Computed properties of NbMoAl10 (P312)

NbMoAl10 was modelled from WMoAl10 (P312; itself made from MoAl5 by substitution) by replacing W by Nb.

Structure relaxed by PBEsol in the program GPAW. Relaxed separately: the machine-learned potential MACE-MPA-0.

Computing times, on virtual CPUs of a shared server
Method | k-points | One run
PBEsol (GPAW) | 8×8×4 | 3.8 min on 2 CPUs
r2SCAN (VASP) | 8×8×4 | not given
MACE-MPA-0 | n/a | under 1 s on 1 CPU
One run is the wall time to compute the 12-atom cell from scratch, at fixed geometry with those k-points, plus any analysis of its bands, orbitals and charges, which differs between methods.

The density of states is a broadened average over interpolated bands, and can be 20% or more from the value at the Fermi level itself.

The crystal is trigonal (P312). Its primitive cell in extended XYZ format, in Å:
12
Lattice="4.922 0 0 -2.461 4.2626 0 0 0 8.9298" pbc="T T T"
Al 3.27 0.021 6.681
Al 3.268 2.821 6.681
Al 1.654 2.821 2.248
Al 0 0 4.465
Al 1.652 0.021 2.248
Al 2.461 1.421 0
Al 0.844 1.42 6.681
Al 0 0 0
Al 0 2.842 4.465
Al 4.078 1.42 2.248
Mo 2.461 1.421 4.465
Nb 0 2.842 0

Property | PBEsol | MACE-MPA-0
Formation energy (eV/atom) | −0.231 | −0.257
Volume per atom (Å³) | 15.61 | 15.47
Bulk modulus (GPa) | n/a | 138
Density of states within 0.4 eV of E_F (states/eV per atom) | 0.31 | n/a

It has no band gap in PBEsol.

At 0 K, MACE-MPA-0 finds no imaginary vibration in a supercell of 48 atoms.